Trigonal TaMoInC from first principles

This crystal was built from TaNbInC (P-3m1) by replacing Nb by Mo.

Structure relaxed by r2SCAN in our DFT code. Relaxed separately: the hybrid HSE06 (our DFT code).

Computing times, on virtual CPUs of a shared AMD EPYC server
Method | k-points | One run
r2SCAN (our DFT code) | 13×13×3 | 50 s on 1 CPU
SCAN (VASP) | 13×13×3 | not given
HSE06 (our DFT code) | 11×11×3 | 32 s on 6 CPUs
PBEsol+DMFT (w2dynamics) | 14×14×4 | not given
One run is the wall time to compute the 8-atom cell from scratch, at fixed geometry with those k-points, plus any analysis of its bands, orbitals and charges, which differs between methods. DMFT's k-points and times are for primitive cells, which can have fewer atoms, and one run covers its bands and all the iterations of its loop.

The formation energy's elemental references include diamond-cubic C. The resistivity is only the part that phonons cause in a perfect, ordered crystal, by the Boltzmann equation with harmonic phonons and no thermal expansion. In tests, half of 74 compounds measured 1.1 to 2 times r2SCAN's value, or 1.2 to 2.1 times PBEsol's, in part from their defects. A quarter measured more, carbides often several times as much, and a few about a third less than was computed. Spin-orbit coupling is left out, and can matter with Ta: in tests with Ta, W, Re, Ir and Pt, leaving it out put the resistivity 4 to 36% low. The mean over directions is the inverse of the mean conductivity, and is near a polycrystal's value. HSE06 tends to make a metal's bands too wide and its moments too large, so a GGA is often nearer to measurement.

Property | Method and value
Formation energy (eV/atom) | r2SCAN gives −0.266, HSE06 gives −0.265
Volume per atom (Å³) | r2SCAN gives 15.09, HSE06 gives 14.93
Resistivity from phonons at 300 K (mean over directions), in μΩ cm | r2SCAN gives 43.8

It has no band gap in r2SCAN, and the states at the Fermi level are mainly Mo d and Ta d. It has none in HSE06 either. Dynamical mean-field theory (PBEsol+DMFT in w2dynamics; U = 3.2 eV and J = 0.53 eV on Mo d) describes the paramagnet at 600 K. Such results depend on U and J. The paramagnet is a Fermi liquid. It has a mass enhancement of 1.1 and no large unscreened d moment.

At 0 K, r2SCAN finds no imaginary vibration in a supercell of 400 atoms.

data_TaMoInC
_symmetry_space_group_name_H-M 'P-3m1'
_symmetry_Int_Tables_number 164
_cell_length_a 3.141
_cell_length_b 3.141
_cell_length_c 14.125
_cell_angle_alpha 90
_cell_angle_beta 90
_cell_angle_gamma 120
loop_
_atom_site_label
_atom_site_fract_x
_atom_site_fract_y
_atom_site_fract_z
C1 0 0 0
C2 0 0 0.5
Mo1 0.3333 0.6667 0.4216
In1 0.6667 0.3333 0.2572
Ta1 0.3333 0.6667 0.0852